La2MnNiO6 (P21/c)

The starting structure is Materials Project mp-1188812.

VASP relaxed the atoms and the lattice in PBE+U, with PBE PAW potentials (O, Mn_pv, Ni_pv, La), a 520 eV cutoff, Gaussian smearing of 0.05 eV, U = 3.9 eV on Mn d, U = 6.2 eV on Ni d and 5×4×3 k-points along the computed cell's own vectors. r2SCAN was run once at that geometry, with no U, from the same starting spins. The spins are collinear and spin–orbit coupling is left out, so no moment has an orbital part. An atom's moment is the part within a sphere round it, so the atoms' moments needn't add up to the cell's. In a test, such moments on V to Ni lay typically 0.2 to 0.4 μB from measured ordered moments. In a test, a search of spin orders like the one below ended with antiparallel spins for three in four known antiferromagnets, and with parallel ones for seven in eight ferromagnets.

Computing times, on virtual CPUs of a shared server
Method | k-points | Work | Runs | Total CPU time
PBE+U (VASP) | 5×4×3 | 1 cell of 20 atoms, relaxed | 8 | 5.6 h
r2SCAN (VASP) | 5×4×3 | 1 cell of 20 atoms, fixed geometry | 1 | 60 min
A total includes any relaxation, mostly from another method's geometry, and further runs for band edges, spin states, other properties or references, whose cells and meshes can differ.

The PBE+U formation energy is against the pure elements, each relaxed by the same method but with no U on Mn or Ni. It includes the fitted corrections of Wang et al. (2021) that the Materials Project uses: −0.687 eV for each O, −1.668 eV for each Mn and −2.541 eV for each Ni. In a test on known compounds, such values lay typically 0.05 eV per atom from measured enthalpies, and over 0.18 in one case of ten. It doesn't show whether the crystal is stable against other compounds.

The crystal is monoclinic (P21/c). Its 20-atom cell in JSON:
{"lattice_angstrom": [[5.5375, 0.0, -0.0004], [0.0, 5.5537, 0.0], [-5.5185, 0.0, 7.823]], "species": ["O", "O", "O", "O", "O", "O", "O", "O", "O", "O", "O", "O", "Mn", "Mn", "Ni", "Ni", "La", "La", "La", "La"], "fractional": [[0.2646, 0.2087, 0.0393], [0.2646, 0.2913, 0.5393], [0.7354, 0.7913, 0.9607], [0.7354, 0.7087, 0.4607], [0.3333, 0.7763, 0.5405], [0.3333, 0.7237, 0.0405], [0.6667, 0.2237, 0.4595], [0.6667, 0.2763, 0.9595], [0.1841, 0.9855, 0.7584], [0.1841, 0.5145, 0.2584], [0.8159, 0.0145, 0.2416], [0.8159, 0.4855, 0.7416], [0.5, 0.0, 0.0], [0.5, 0.5, 0.5], [0.0, 0.5, 0.0], [0.0, 0.0, 0.5], [0.7434, 0.0343, 0.7504], [0.7434, 0.4657, 0.2504], [0.2566, 0.9657, 0.2496], [0.2566, 0.5343, 0.7496]]}

Spin moments in μB, in the same order of atoms:
PBE+U: 0.00 0.00 0.00 0.00 0.00 0.00 0.00 0.00 0.00 0.00 0.00 0.00 3.20 3.20 1.74 1.74 0.01 0.01 0.01 0.01
r2SCAN: 0.05 0.05 0.05 0.05 0.05 0.05 0.05 0.05 0.04 0.04 0.04 0.04 3.00 3.00 1.60 1.60 0.01 0.01 0.01 0.01

Property | Method and value
Net spin moment of the 20-atom cell | PBE+U gives 10.00 μB, r2SCAN gives 10.01 μB
Formation energy | PBE+U gives −2.840 eV/atom
Volume | PBE+U gives 12.03 Å³ per atom

In PBE+U the state given has parallel spins, and a gap at the computed k-points. Its spins started with sizes of 5 μB on Mn and 1 μB on Ni. The crystal was first relaxed from a start with parallel spins, and two other patterns of signs were then tried at that geometry. The first state is the one given. The nearest other had antiparallel spins that cancel, and lay 30 meV per atom of Mn or Ni above it. An order that wasn't tried may lie lower. The relaxation kept the symmetry of the atoms and their starting spins. Any distortions of under 0.02 Å were then averaged out.

The measured saturation moment per atom is 0.439 μB at 5 K (Nasir et al., 2018; it includes the orbital moment), while PBE+U gives 0.50 μB. The measured magnetic order is ferromagnetic at 5 K (Nasir et al., 2018; one of 2 reports).